InB4P3N2 (R3m)

InB4P3N2 was derived from InB4P3As2 (R3m; itself made from BP by substitution) by replacing As by N.

We optimised the atoms and lattice with plane-wave r2SCAN+rVV10 in VASP, keeping the symmetry. For comparison we relaxed it with rev-vdW-DF2 (VASP).

Computing times, on virtual CPUs of a shared Intel Xeon server
Method | k-points | One run
r2SCAN+rVV10 (VASP) | 12×12×12 | 3.5 min on 6 CPUs
rev-vdW-DF2 (VASP) | 12×12×12 | 2.5 min on 4 CPUs
One run is the wall time to compute the 10-atom cell from scratch, at fixed geometry with those k-points, plus any analysis of its bands, orbitals and charges, which differs between methods.

A machine-learned potential finds that this structure, once disturbed, distorts and gains at least 48 meV per atom. The formation energy's elemental references include orthorhombic P. Optical values are for the mean permittivity over polarisations, from direct transitions, broadened by 0.1 eV or more, and lack excitons, local fields and phonons. They have a k-mesh of their own (16×16×16), which can leave them a few per cent off. Free electrons have Gaussian fillings of 0.2 eV here, and an assumed damping of 0.1 eV. In tests on known metals, the reflectance of orange or red light was typically 5 points off, but up to 30 in coloured ones such as copper and gold. In tests on known crystals, the index and extinction at 193 nm were typically 0.1 off, and at times 0.6. The density of states is a broadened average over interpolated bands, and can be 20% or more from the value at the Fermi level itself.

Trigonal, R3m (No. 160, hexagonal axes), with a = 2.899 Å, c = 45.981 Å
B 3a (0, 0, 0.9908), 3a (0, 0, 0.3829), 3a (0, 0, 0.2203), 3a (0, 0, 0.5982)
P 3a (0, 0, 0.0327), 3a (0, 0, 0.4246), 3a (0, 0, 0.6410)
N 3a (0, 0, 0.8770), 3a (0, 0, 0.2544)
In 3a (0, 0, 0.8281)

Property | r2SCAN+rVV10 | rev-vdW-DF2
Formation energy (eV/atom) | −0.235 | −0.210
Volume per atom (Å³) | 11.16 | 11.27
Reflectance at 589 nm (%) | 30.2 | 30.1
Refractive index at 589 nm | 2.01 | 2.13
Extinction coefficient at 193 nm | 1.78 | 2.09
Density of states at E_F (states/eV per atom) | 0.12 | 0.13

It has no band gap in r2SCAN+rVV10.